Crystal record: ZrTiAg8 (C2/m)

This crystal was derived from ZrAg4 (Immm) by replacing 50% of the Zr by Ti in an ordered pattern.

We optimised the atoms and lattice with plane-wave r2SCAN, keeping the symmetry. For comparison we relaxed it with the hybrid HSE06, PBEsol and the machine-learned potential SevenNet-l3i5.

Computing times, on virtual CPUs of a shared AMD EPYC server
Method | k-points | One run
r2SCAN | 7×7×7 | 2.4 min on 1 CPU
PBEsol | 7×7×7 | 90 s on 1 CPU
r2SCAN+D3(BJ) | 7×7×7 | 90 s on 2 CPUs
HSE06 | 7×7×7 | 85 s on 12 CPUs
SevenNet-l3i5 | n/a | under 1 s on 1 CPU
One run is the wall time to compute the 10-atom cell from scratch, at fixed geometry with those k-points, plus any analysis of its bands, orbitals and charges, which differs between methods.

HSE06 tends to make a metal's bands too wide and its moments too large, so a GGA is often nearer to measurement. The density of states is a broadened average over interpolated bands, and can be 20% or more from the value at the Fermi level itself.

data_ZrTiAg8
_symmetry_space_group_name_H-M 'C2/m'
_symmetry_Int_Tables_number 12
_cell_length_a 5.108
_cell_length_b 14.499
_cell_length_c 5.103
_cell_angle_alpha 90
_cell_angle_beta 111.67
_cell_angle_gamma 90
loop_
_atom_site_label
_atom_site_fract_x
_atom_site_fract_y
_atom_site_fract_z
Ti1 0 0 0
Zr1 0 0.5 0.5
Ag1 0 0.2981 0.5
Ag2 0 0.1965 0
Ag3 0 0.1006 0.5
Ag4 0 0.3983 0

Property | r2SCAN | HSE06 | PBEsol | SevenNet-l3i5
Formation energy (eV/atom) | 0.020 | 0.050 | −0.024 | 0.012
Volume per atom (Å³) | 17.56 | 17.84 | 16.98 | 18.20
Bulk modulus (GPa) | 110 | 99 | 123 | 98
Density of states within 0.4 eV of E_F (states/eV per atom) | 0.48 | 0.41 | 0.49 | n/a
Shear modulus (GPa) | 34 | 32 | 39 | 27
Debye temperature from elasticity (K) | 244 | 239 | 261 | 219

It has no band gap in r2SCAN. It has none in HSE06 either.

At 0 K, PBEsol finds no imaginary vibration at the zone centre.